NaLiO4 (P2/m)

The starting structure is that of LiO2 (Pnnm), with half of the Li replaced by Na in one ordered arrangement.

How was it computed?
The geometry is from PBEsol (VASP, 520 eV cutoff) under symmetry constraints. Values from the machine-learned potential MACE-MPA-0 follow a separate relaxation.

Computing times, on virtual CPUs of a shared server
Method | k-points | One run
PBEsol (VASP) | 10×12×8 | 3 min on 1 CPU
MACE-MPA-0 | n/a | under 1 s on 1 CPU
One run is the wall time to compute the 6-atom cell from scratch, at fixed geometry with those k-points, plus any analysis of its bands, orbitals and charges, which differs between methods.

The density of states is a broadened average over interpolated bands, and can be 20% or more from the value at the Fermi level itself.

Where are the atoms?
{"space_group": "P2/m (No. 10)", "abc_angstrom": [3.997, 3.307, 4.892], "angles": [90, 90.53, 90], "sites": [["Li", "1h", 0.5, 0.5, 0.5], ["O", "2n", 0.6102, 0.5, 0.1047], ["O", "2m", 0.1678, 0, 0.4971], ["Na", "1a", 0, 0, 0]]}

What does the calculation predict?
Formation energy (eV/atom): PBEsol gives −0.866, MACE-MPA-0 gives −1.026
Volume per atom (Å³): PBEsol gives 10.78, MACE-MPA-0 gives 11.68
Bulk modulus (GPa): PBEsol gives 46, MACE-MPA-0 gives 44
Density of states at E_F (states/eV per atom): PBEsol gives 0.90
Shear modulus (GPa): PBEsol gives 14, MACE-MPA-0 gives 16
Highest phonon at Γ (cm⁻¹): PBEsol gives 1198, MACE-MPA-0 gives 1107

It has no band gap in PBEsol, and the states at the Fermi level are mainly O p.

What is known of its stability?
At 0 K, PBEsol finds no imaginary vibration at the zone centre.